Tetragonal Ru2Ti3 from first principles

This crystal was derived from Ru2Al3 (I4/mmm) by replacing Al by Ti.

How was it computed?
PBEsol: plane-wave DFT, gave the structure
MACE-MPA-0: machine-learned potential, relaxed for itself

Computing times, on virtual CPUs of a shared Intel Xeon (Granite Rapids) server
Method | k-points | One run
PBEsol | 13×13×13 | 1.7 min on 1 CPU
r2SCAN | 13×13×13 | 98 s on 1 CPU
MACE-MPA-0 | n/a | under 1 s on 1 CPU
One run is the wall time to compute the 5-atom cell from scratch, at fixed geometry with those k-points, plus any analysis of its bands, orbitals and charges, which differs between methods.

The plasma energy is the unscreened one, from the bands' slopes on the Fermi surface, which was sampled on a fine grid of its own, and not on the k-mesh. It is not the plasmon's energy, which is shifted by transitions between bands. Among metals that have been measured, Drude fits to optical data mostly come within 10% of such values for simple and noble metals. They are up to about 40% lower for transition metals and their compounds, and lower still for strongly correlated ones. The mean over directions is a root mean square, and can be far from the value in any one direction: here the values in the basal plane and along c differ by a factor of up to 2.5. The resistivity is only the part that phonons cause in a perfect, ordered crystal, by the Boltzmann equation with harmonic phonons and no thermal expansion. In tests, half of 39 compounds measured 1.2 to 2 times PBEsol's, in part from their defects. A third measured more, carbides often several times as much, and a few somewhat less. The mean over directions is the inverse of the mean conductivity, and is near a polycrystal's value.

Where are the atoms?
Tetragonal, I4/mmm (No. 139), with a = 3.051 Å, c = 15.556 Å
Ti 2a (0, 0, 0), 4e (0, 0, 0.1940)
Ru 4e (0, 0, 0.4015)

What is known of its stability?
At 0 K, PBEsol finds no imaginary vibration in a supercell of 135 atoms.

What does the calculation predict?
Property | PBEsol | MACE-MPA-0
Formation energy (eV/atom) | −0.636 | −0.635
Volume per atom (Å³) | 14.48 | 14.85
Resistivity from phonons at 300 K (mean over directions), in μΩ cm | 11.03 | n/a
Drude plasma energy (mean over directions), in eV | 3.95 | n/a

It has no band gap in PBEsol, and the states at the Fermi level are mainly Ti d.